Relaxed structures: InAg3O2

Biaxial strain was applied to InAg3O2 in the (100) plane. Positive strain is tensile. Indices refer to the conventional cell of the ordered crystal (Cmce). The atoms and the rest of the lattice relaxed, so that the only stress is the imposed one.

InAg3O2 (Cmce), -0.5% biaxial strain in the (100) plane, relaxed in PBEsol (VASP):
{"group": "Cmce", "cell": {"a": 6.339, "b": 7.726, "c": 9.068}, "sites": [["Ag", "4b", 0, 0, 0.5], ["Ag", "8e", 0.25, 0.2134, 0.25], ["In", "4a", 0, 0, 0], ["O", "8f", 0, 0.2335, 0.3943]]}

InAg3O2 (Cmce), -1% biaxial strain in the (100) plane, relaxed in PBEsol (VASP):
{"group": "Cmce", "cell": {"a": 6.412, "b": 7.687, "c": 9.023}, "sites": [["Ag", "4b", 0, 0, 0.5], ["Ag", "8e", 0.25, 0.2133, 0.25], ["In", "4a", 0, 0, 0], ["O", "8f", 0, 0.2335, 0.3922]]}

InAg3O2 (Cmce), -1.5% biaxial strain in the (100) plane, relaxed in PBEsol (VASP):
{"group": "Cmce", "cell": {"a": 6.488, "b": 7.648, "c": 8.977}, "sites": [["Ag", "4b", 0, 0, 0.5], ["Ag", "8e", 0.25, 0.2131, 0.25], ["In", "4a", 0, 0, 0], ["O", "8f", 0, 0.2333, 0.3899]]}

InAg3O2 (Cmce), -1.5% biaxial strain in the (100) plane, other dimensions held, relaxed in PBEsol (VASP):
{"group": "Cmce", "cell": {"a": 6.276, "b": 7.648, "c": 8.977}, "sites": [["Ag", "4b", 0, 0, 0.5], ["Ag", "8e", 0.25, 0.2118, 0.25], ["In", "4a", 0, 0, 0], ["O", "8f", 0, 0.2359, 0.3966]]}
